Y4Ni9Ge5 (R-3m)

The starting structure is that of Y4Rh9Si5 (R-3m), with Rh replaced by Ni, and Si replaced by Ge.

Method
VASP relaxed the atoms and the lattice in PBE, with PBE PAW potentials (Ni_pv, Ge_d, Y_sv), a 520 eV cutoff, Gaussian smearing of 0.1 eV and 6×6×6 k-points along the computed cell's own vectors. The spins are collinear and spin–orbit coupling is left out, so no moment has an orbital part. An atom's moment is the part within a sphere round it, so the atoms' moments needn't add up to the cell's.

Computing times, on virtual CPUs of a shared Intel Xeon server
Method | k-points | Work | Runs | Total CPU time
PBE (VASP) | 6×6×6 | 1 cell of 18 atoms, relaxed | 5 | 9.8 h
A total includes any relaxation, mostly from another method's geometry, and further runs for band edges, spin states, other properties or references, whose cells and meshes can differ.

The PBE formation energy is against the pure elements, each relaxed by the same method, and has no fitted corrections. In a test on known compounds, such values lay typically 0.05 eV per atom from measured enthalpies, and over 0.18 in one case of ten. It doesn't show whether the crystal is stable against other compounds.

Results
Property | Method and value
Net spin moment of the 18-atom cell | PBE gives 0.00 μB
Formation energy | PBE gives −0.564 eV/atom
Volume | PBE gives 15.32 Å³ per atom

In PBE the state given has no atom with a moment of 0.1 μB or more, and no gap or one of under 0.1 eV. Its spins started with sizes of 1.5 μB on Ni. The crystal was first relaxed from a start with parallel spins, and two other patterns of signs were then tried at that geometry. Both ended with much the same moments as the first. An order that wasn't tried may lie lower. The relaxation kept the symmetry of the atoms and their starting spins. Any distortions of under 0.02 Å were then averaged out.

Structure
The crystal is trigonal, R-3m (No. 166, hexagonal axes), with a = 5.257 Å, c = 34.570 Å. These and the sites are of the conventional cell, and the computed one has 18 atoms.

Element | Site | Position | Spin moment in PBE (μB)
Ni | 18h | 0.5017, 0.0035, 0.1090 | 0.00
Ni | 9e | 0, 1/2, 0 | 0.00
Ge | 6c | 0, 0, 0.2782 | 0.00
Ge | 3b | 0, 0, 1/2 | 0.00
Ge | 6c | 0, 0, 0.3883 | 0.00
Y | 6c | 0, 0, 0.0501 | 0.00
Y | 6c | 0, 0, 0.1479 | 0.00